Relaxed structures: ThTlTe2Br

Films of ThTlTe2Br with (010) faces were cut to different thicknesses. Each has the bulk's composition, and bare surfaces. Indices refer to the conventional cell of the ordered crystal (P21/m). The in-plane lattice was held at the bulk's, and all atoms relaxed.

ThTlTe2Br (P21/m), relaxed in PBEsol:
{"group": "P2_1/m", "cell": {"a": 9.429, "b": 4.441, "c": 9.43, "beta": 105.44}, "sites": [["Br", "2e", 0.4807, 0.25, 0.7599], ["Te", "2e", 0.1407, 0.75, 0.8941], ["Te", "2e", 0.17, 0.75, 0.4432], ["Th", "2e", 0.1772, 0.25, 0.6811], ["Tl", "2e", 0.2255, 0.25, 0.1836]]}

ThTlTe2Br (P21/m), relaxed in HSE06:
{"group": "P2_1/m", "cell": {"a": 9.665, "b": 4.511, "c": 9.705, "beta": 105.26}, "sites": [["Br", "2e", 0.2465, 0.25, 0.5309], ["Te", "2e", 0.1125, 0.75, 0.8616], ["Te", "2e", 0.4462, 0.25, 0.166], ["Th", "2e", 0.3206, 0.25, 0.8267], ["Tl", "2e", 0.1825, 0.75, 0.2244]]}

The (010) surface of ThTlTe2Br (P21/m), 4.4 Å film, relaxed in r2SCAN:
10
Lattice="9.6363 0.0244 0 -2.5431 9.2502 0 0 0 15.22" pbc="T T F"
Te 7.05 8.306 5.89
Br 7.868 2.964 6.033
Th 7.286 0.584 7.4
Tl 5.786 5.587 7.372
Te 2.809 7.399 7.429
Te 4.284 1.875 7.791
Tl 1.307 3.688 7.848
Th -0.193 8.69 7.82
Br -0.775 6.311 9.187
Te 0.043 0.968 9.33

The (010) surface of ThTlTe2Br (P21/m), 4.4 Å film, relaxed in PBEsol:
10
Lattice="9.4302 -0.0008 0 -2.5125 9.0882 0 0 0 15.22" pbc="T T F"
Te 6.848 8.136 5.897
Br 7.767 2.933 6.098
Th 7.129 0.569 7.422
Tl 5.648 5.455 7.376
Te 2.717 7.225 7.496
Te 4.201 1.863 7.724
Tl 1.27 3.633 7.844
Th -0.211 8.519 7.798
Br -0.85 6.154 9.122
Te 0.069 0.951 9.323

The (010) surface of ThTlTe2Br (P21/m), 6.7 Å film, relaxed in r2SCAN:
15
Lattice="9.6363 0.0244 0 -2.5431 9.2502 0 0 0 17.4401" pbc="T T F"
Br 6.75 2.283 4.344
Te 0.023 9.248 6.044
Th 5.535 1.092 6.5
Te 3.31 7.366 6.725
Tl 0.973 2.638 6.773
Te 7.729 1.561 8.72
Te 3.816 2.469 8.72
Br -0.432 5.456 8.72
Tl 5.792 7.592 8.72
Th 0.866 7.896 8.72
Tl 0.973 2.638 10.667
Te 3.31 7.366 10.715
Th 5.535 1.092 10.94
Te 0.023 9.248 11.397
Br 6.75 2.283 13.096

The (010) surface of ThTlTe2Br (P21/m), 6.7 Å film, relaxed in PBEsol:
15
Lattice="9.4302 -0.0008 0 -2.5125 9.0882 0 0 0 17.4401" pbc="T T F"
Br 6.861 2.161 4.473
Te -0.016 9.047 6
Th 5.392 1.087 6.512
Tl 0.827 2.527 6.783
Te 3.229 7.248 6.798
Te 7.513 1.65 8.72
Te 3.568 2.297 8.72
Br -0.425 5.319 8.72
Tl 5.695 7.606 8.72
Th 0.747 7.807 8.72
Te 3.229 7.248 10.642
Tl 0.827 2.527 10.658
Th 5.392 1.087 10.928
Te -0.016 9.047 11.44
Br 6.861 2.161 12.967

The (010) surface of ThTlTe2Br (P21/m), 6.7 Å film, relaxed in HSE06:
15
Lattice="9.667 0.0143 0 -2.5612 9.3576 0 0 0 17.4401" pbc="T T F"
Br 6.714 2.263 4.292
Te 0.059 9.339 5.993
Th 5.567 1.085 6.482
Tl 1.022 2.605 6.728
Te 3.307 7.494 6.754
Te 7.696 1.629 8.72
Te 3.785 2.322 8.72
Br -0.41 5.607 8.72
Tl 5.792 7.777 8.72
Th 0.84 8.06 8.72
Tl 1.022 2.605 10.712
Te 3.307 7.494 10.686
Th 5.567 1.085 10.958
Te 0.059 9.339 11.447
Br 6.714 2.263 13.149

The (010) surface of ThTlTe2Br (P21/m), 8.9 Å film, relaxed in r2SCAN:
20
Lattice="9.6363 0.0244 0 -2.5431 9.2502 0 0 0 19.6601" pbc="T T F"
Br 7.261 2.667 4.556
Te 3.316 7.596 6.37
Te -1.245 7.915 6.49
Tl 1.169 1.806 6.573
Th 6.24 1.25 6.682
Tl 5.954 7.139 8.489
Th 0.952 7.607 8.459
Te 3.939 1.609 8.614
Br 1.004 4.837 8.681
Te 8.264 1.276 8.835
Te -1.171 7.999 10.825
Br 6.089 4.437 10.979
Te 3.154 7.666 11.046
Th 6.141 1.668 11.201
Tl 1.139 2.135 11.171
Th 0.853 8.024 12.978
Tl 5.924 7.468 13.087
Te 8.338 1.36 13.17
Te 3.778 1.678 13.29
Br -0.168 6.607 15.104

The (010) surface of ThTlTe2Br (P21/m), 8.9 Å film, relaxed in PBEsol:
20
Lattice="9.4302 -0.0008 0 -2.5125 9.0882 0 0 0 19.6601" pbc="T T F"
Br 7.386 2.58 4.692
Te 3.268 7.462 6.407
Te -1.268 7.738 6.57
Th 6.123 1.258 6.726
Tl 1.117 1.755 6.653
Tl 5.751 7.019 8.545
Th 0.947 7.449 8.491
Te 3.826 1.573 8.64
Br 1.036 4.702 8.696
Te 8.108 1.202 8.881
Te -1.19 7.885 10.779
Br 5.882 4.385 10.965
Te 3.091 7.514 11.02
Tl 1.167 2.069 11.115
Th 5.971 1.638 11.169
Th 0.794 7.829 12.934
Tl 5.801 7.333 13.007
Te 8.186 1.35 13.09
Te 3.65 1.626 13.253
Br -0.468 6.508 14.968
